Computed properties of ZnCd4HgS6 (Pm)

This crystal was built from Cd5HgS6 (Pm; itself made from CdS by substitution) by replacing 20% of the Cd by Zn in an ordered pattern.

Structure relaxed by PBEsol in the program VASP. Relaxed separately: the machine-learned potential MACE-MPA-0+D3(BJ).

Computing times, on virtual CPUs of a shared server
Method | k-points | One run
PBEsol (VASP) | 4×7×3 | 5.3 min on 1 CPU
MACE-MPA-0+D3(BJ) | n/a | 1.3 s on 1 CPU
One run is the wall time to compute the 12-atom cell from scratch, at fixed geometry with those k-points, plus any analysis of its bands, orbitals and charges, which differs between methods.

Spin-orbit coupling is left out of the properties listed below, though the crystal holds Hg. The formation energy's elemental references include the S8 molecule.

The crystal is monoclinic, Pm (No. 6), with a = 7.062 Å, b = 4.064 Å, c = 9.993 Å, β = 90.2°. Its sites are S 1a (0.002, 0, 0.233), 1a (0.332, 0, 0.589), 1a (0.687, 0, 0.919), 1b (0.498, 1/2, 0.252), 1b (0.837, 1/2, 0.576), 1b (0.146, 1/2, 0.929); Zn 1a (0.000, 0, 0.000); Cd 1a (0.328, 0, 0.337), 1a (0.672, 0, 0.666), 1b (0.838, 1/2, 0.324), 1b (0.163, 1/2, 0.677); Hg 1b (0.496, 1/2, 0.998).

Property | Method and value
Band gap (eV) | PBEsol gives 0.73
Formation energy (eV/atom) | PBEsol gives −0.566, MACE-MPA-0+D3(BJ) gives −0.623
Volume per atom (Å³) | PBEsol gives 23.90, MACE-MPA-0+D3(BJ) gives 24.35
Bulk modulus (GPa) | MACE-MPA-0+D3(BJ) gives 59
Harmonic-mean electron mass (m_e) | PBEsol gives 0.094
Harmonic-mean hole mass (m_e) | PBEsol gives 0.24

In PBEsol the gap is direct; the valence edge is mainly S p; the conduction edge is mainly S s, Cd s and Hg s.

At 0 K, MACE-MPA-0+D3(BJ) finds no imaginary vibration in a supercell of 24 atoms. Its PBEsol energy of mixing from Cd5HgS6 and Zn5HgS6 in the Pm structure is +8 meV/atom.